Relaxed structures: CaZn

Films of CaZn were cut with (110) or (101) faces. Each has the bulk's composition, and bare surfaces. The in-plane lattice was held at the bulk's, and all atoms relaxed.

The (110) surface of CaZn (Pm-3m), 10.2 Å film, relaxed in r2SCAN (our DFT code):
8
Lattice="3.653 0 0 0 5.1653 0 0 0 20.6321" pbc="T T F"
Ca 0 1.291 6.326
Zn 1.826 3.874 6.715
Zn 1.826 1.291 8.756
Ca 0 3.874 9.105
Ca 0 1.291 11.528
Zn 1.826 3.874 11.876
Zn 1.826 1.291 13.917
Ca 0 3.874 14.306

The (110) surface of CaZn (Pm-3m), 10.2 Å film, relaxed in PBEsol (VASP):
8
Lattice="3.6136 0 0 0 5.1084 0 0 0 20.6321" pbc="T T F"
Ca 0 1.277 6.349
Zn 1.807 3.831 6.761
Zn 1.807 1.277 8.766
Ca 0 3.831 9.123
Ca 0 1.277 11.509
Zn 1.807 3.831 11.866
Zn 1.807 1.277 13.871
Ca 0 3.831 14.283

The (101) surface of CaZn (Pm-3m), 10.2 Å film, relaxed in r2SCAN (our DFT code):
8
Lattice="5.1656 0 0 0 3.6524 0 0 0 20.6763" pbc="T T F"
Ca 2.66 1.826 6.348
Zn 0.078 0 6.737
Zn 2.657 0 8.778
Ca 0.075 1.826 9.127
Ca 2.658 1.826 11.55
Zn 0.075 0 11.899
Zn 2.655 0 13.939
Ca 0.073 1.826 14.328

The (101) surface of CaZn (Pm-3m), 10.2 Å film, relaxed in PBEsol (VASP):
8
Lattice="5.1093 0 0 0 3.6122 0 0 0 20.6763" pbc="T T F"
Ca 2.631 1.806 6.368
Zn 0.077 0 6.78
Zn 2.628 0 8.786
Ca 0.074 1.806 9.144
Ca 2.629 1.806 11.532
Zn 0.075 0 11.89
Zn 2.626 0 13.896
Ca 0.072 1.806 14.308
